Relaxed structures: CdI2

The amount of Al in a sheet of strained CdI2 was varied, by putting it in place of one Cd atom in cells of 36, 21 and 12 atoms. In each cell the atoms relaxed at a fixed lattice.

A sheet of CdI2, under +2.25% of biaxial strain in its plane, relaxed in PBEsol (VASP):
3
Lattice="4.3156 0 0 -2.1578 3.7374 0 0 0 16.4648" pbc="T T F"
I 2.158 1.246 6.568
Cd 0 0 8.232
I 0 2.492 9.897

Al substituting for Cd in a sheet of CdI2, under +2.25% of biaxial strain in its plane, 8.33% Al, relaxed in PBEsol (VASP):
36
Lattice="0 14.9497 0 -12.9468 -7.4748 0 0 0 16.4648" pbc="T T F"
I -10.94 -6.316 6.609
I -8.633 -2.508 6.557
I -4.289 -2.476 6.578
I -2.007 1.159 6.609
I -10.802 1.256 6.557
I -6.458 1.252 6.557
I -8.658 4.999 6.578
I -4.313 4.967 6.557
I 0 4.952 6.578
I -6.488 8.727 6.557
I -2.145 8.731 6.557
I 0 12.632 6.609
Cd -10.78 -3.722 8.232
Cd -6.473 -3.737 8.232
Cd -8.631 0 8.232
Cd -4.333 0 8.232
Al 0 0 8.232
Cd -10.78 3.722 8.232
Cd -6.473 3.737 8.232
Cd -2.167 3.753 8.232
Cd -8.614 7.475 8.232
Cd -4.316 7.475 8.232
Cd 0 7.475 8.232
Cd -2.167 11.197 8.232
I -8.658 -4.999 9.887
I -10.802 -1.256 9.908
I -6.458 -1.252 9.908
I -2.007 -1.159 9.856
I 0 2.318 9.856
I -8.633 2.508 9.908
I -4.289 2.476 9.887
I -6.488 6.223 9.908
I -2.145 6.219 9.908
I -10.94 6.316 9.856
I -4.313 9.982 9.908
I 0 9.997 9.887

Al substituting for Cd in a sheet of CdI2, under +2.25% of biaxial strain in its plane, 14.3% Al, spin-polarized, relaxed in PBEsol (VASP):
21
Lattice="-2.1578 11.2123 0 -8.6312 -7.4748 0 0 0 16.4648" pbc="T T F"
I -8.632 -2.489 6.575
I -4.317 -2.494 6.575
I -6.471 1.246 6.575
I -2.128 1.224 6.575
I -8.665 4.968 6.575
I -4.316 4.983 6.56
I -2.154 8.757 6.575
Cd -6.481 -3.739 8.24
Cd -8.629 0.008 8.24
Cd -4.31 -0.006 8.24
Al 0 0 8.232
Cd -6.479 3.743 8.225
Cd -2.16 3.73 8.225
Cd -4.308 7.477 8.225
I -8.635 -5.02 9.89
I -6.473 -1.246 9.905
I -2.124 -1.231 9.89
I -8.661 2.513 9.89
I -4.318 2.492 9.889
I -6.472 6.231 9.889
I -2.157 6.226 9.889

Al substituting for Cd in a sheet of CdI2, under +2.25% of biaxial strain in its plane, 25% Al, spin-polarized, relaxed in PBEsol (VASP):
12
Lattice="8.6312 0 0 -4.3156 7.4748 0 0 0 16.4648" pbc="T T F"
I 2.138 1.235 6.575
I 6.493 1.235 6.575
I 0 4.983 6.581
I 4.316 5.006 6.575
Al 0 0 8.232
Cd 4.316 0 8.232
Cd -2.158 3.737 8.232
Cd 2.158 3.737 8.232
I 0 2.469 9.89
I 4.316 2.492 9.883
I -2.177 6.24 9.89
I 2.177 6.24 9.89
